Relaxed structures: Ba2PdAg3Bi4

The amount of Mg in Ba2PdAg3Bi4 was varied, by putting it in place of one Ag atom (4-fold site) in cells of 40 and 20 atoms. In each cell the atoms and the lattice relaxed.

Ba2PdAg3Bi4 (P-4m2), relaxed in PBEsol (VASP):
{"group": "P-4m2", "cell": {"a": 4.919, "c": 11.431}, "sites": [["Ag", "1b", 0.5, 0.5, 0], ["Ag", "2g", 0, 0.5, 0.6369], ["Ba", "2g", 0, 0.5, 0.2362], ["Bi", "1c", 0.5, 0.5, 0.5], ["Bi", "1d", 0, 0, 0.5], ["Bi", "2g", 0, 0.5, 0.8796], ["Pd", "1a", 0, 0, 0]]}

Mg substituting for Ag (4-fold site) in Ba2PdAg3Bi4 (P-4m2), 8.33% Mg, relaxed in r2SCAN (VASP):
{"group": "I-4m2", "cell": {"a": 9.94, "c": 23.359}, "sites": [["Ag", "2b", 0, 0, 0.5], ["Ag", "4f", 0, 0.5, 0.5002], ["Ag", "8i", 0, 0.2492, 0.1828], ["Ag", "8i", 0, 0.2495, 0.6805], ["Ba", "8i", 0, 0.2505, 0.3826], ["Ba", "8i", 0, 0.2541, 0.8795], ["Bi", "2c", 0, 0.5, 0.25], ["Bi", "2d", 0, 0.5, 0.75], ["Bi", "4e", 0, 0, 0.2512], ["Bi", "8h", 0.2494, 0.2506, 0.75], ["Bi", "8i", 0, 0.2501, 0.0627], ["Bi", "8i", 0, 0.2501, 0.5595], ["Mg", "2a", 0, 0, 0], ["Pd", "8g", 0.246, 0.246, 0]]}

Mg substituting for Ag (4-fold site) in Ba2PdAg3Bi4 (P-4m2), 8.33% Mg, relaxed in PBEsol (VASP):
{"group": "I-4m2", "cell": {"a": 9.809, "c": 23.096}, "sites": [["Ag", "2b", 0, 0, 0.5], ["Ag", "4f", 0, 0.5, 0.5001], ["Ag", "8i", 0, 0.2492, 0.1829], ["Ag", "8i", 0, 0.2499, 0.6802], ["Ba", "8i", 0, 0.2499, 0.3823], ["Ba", "8i", 0, 0.2538, 0.8796], ["Bi", "2c", 0, 0.5, 0.25], ["Bi", "2d", 0, 0.5, 0.75], ["Bi", "4e", 0, 0, 0.2512], ["Bi", "8h", 0.2492, 0.2508, 0.75], ["Bi", "8i", 0, 0.2502, 0.5593], ["Bi", "8i", 0, 0.2521, 0.0631], ["Mg", "2a", 0, 0, 0], ["Pd", "8g", 0.2453, 0.2453, 0]]}

Mg substituting for Ag (4-fold site) in Ba2PdAg3Bi4 (P-4m2), 16.7% Mg, relaxed in r2SCAN (VASP):
{"group": "I-42m", "cell": {"a": 6.914, "c": 24.105}, "sites": [["Ag", "2b", 0, 0, 0.5], ["Ag", "8i", 0.2482, 0.2482, 0.1798], ["Ba", "8i", 0.2458, 0.2458, 0.3803], ["Bi", "4d", 0, 0.5, 0.25], ["Bi", "4e", 0, 0, 0.2503], ["Bi", "8i", 0.2499, 0.2499, 0.5629], ["Mg", "2a", 0, 0, 0], ["Pd", "4c", 0, 0.5, 0]]}

Mg substituting for Ag (4-fold site) in Ba2PdAg3Bi4 (P-4m2), 16.7% Mg, relaxed in PBEsol (VASP):
{"group": "I-42m", "cell": {"a": 6.825, "c": 23.821}, "sites": [["Ag", "2b", 0, 0, 0.5], ["Ag", "8i", 0.2496, 0.2496, 0.1798], ["Ba", "8i", 0.2467, 0.2467, 0.3807], ["Bi", "4d", 0, 0.5, 0.25], ["Bi", "4e", 0, 0, 0.2498], ["Bi", "8i", 0.2481, 0.2481, 0.563], ["Mg", "2a", 0, 0, 0], ["Pd", "4c", 0, 0.5, 0]]}
